Relaxed structures: YSc4N5

In YSc4N5, one N atom in 15 (site 1 of 3) was replaced by C or O. All runs used one cell of 30 atoms, in which the atoms and the lattice relaxed.

C substituting for N (site 1 of 3) in YSc4N5 (R-3m), 1 in 15, spin-polarized, relaxed in r2SCAN (VASP):
30
Lattice="-0.0001 -5.629 0 -4.8746 2.8144 0 1.6249 -0.9381 -13.3245" pbc="T T T"
Y 0.019 -3.742 -13.301
Y -1.625 -0.96 -13.301
Y 1.606 -0.927 -13.301
N -1.625 -2.813 -11.834
N -3.251 -0.001 -11.834
N 0.001 -0.001 -11.834
Sc -3.25 -1.876 -10.545
Sc 0 -1.876 -10.545
Sc -1.625 0.938 -10.549
N -0.001 -3.753 -9.252
N -1.625 -0.937 -9.252
N -3.249 1.876 -9.252
Sc -1.626 -2.815 -7.962
Sc -3.249 0.001 -7.962
Sc 0 0 -7.962
N -3.25 -1.878 -6.67
N 0.001 -1.876 -6.67
N -1.626 0.939 -6.67
Sc 0 -3.753 -5.379
Sc -1.625 -0.938 -5.379
Sc -3.25 1.876 -5.37
N -1.62 -2.811 -4.089
N -3.25 -0.006 -4.089
N -0.005 0.003 -4.089
Sc -3.25 -1.851 -2.789
Sc -0.022 -1.889 -2.789
Sc -1.602 0.925 -2.789
N 0 -3.753 -1.47
N -1.625 -0.938 -1.47
C -3.25 1.876 -1.457

O substituting for N (site 1 of 3) in YSc4N5 (R-3m), 1 in 15, relaxed in r2SCAN (VASP):
30
Lattice="-0.0021 -5.6147 -0.0001 -4.8594 2.8056 0.0001 1.62 -0.9353 -13.2389" pbc="T T T"
Y 0.01 -3.737 -13.213
Y -1.62 -0.95 -13.213
Y 1.609 -0.929 -13.213
N -1.621 -2.806 -11.808
N -3.241 -0.003 -11.808
N 0.003 -0.002 -11.808
Sc -3.241 -1.872 -10.48
Sc -0.002 -1.872 -10.48
Sc -1.62 0.935 -10.486
N -0.001 -3.743 -9.209
N -1.62 -0.937 -9.209
N -3.24 1.871 -9.207
Sc -1.622 -2.809 -7.914
Sc -3.24 0.001 -7.914
Sc 0.001 -0.001 -7.914
N -3.241 -1.871 -6.609
N -0.003 -1.872 -6.609
N -1.618 0.934 -6.61
Sc -0.001 -3.743 -5.351
Sc -1.62 -0.937 -5.351
Sc -3.239 1.87 -5.329
N -1.623 -2.809 -4.008
N -3.241 0.001 -4.008
N 0.002 -0.001 -4.008
Sc -0.04 -1.895 -2.774
Sc -3.24 -1.827 -2.774
Sc -1.58 0.912 -2.774
N -0.002 -3.744 -1.456
N -1.62 -0.936 -1.456
O -3.24 1.871 -1.444
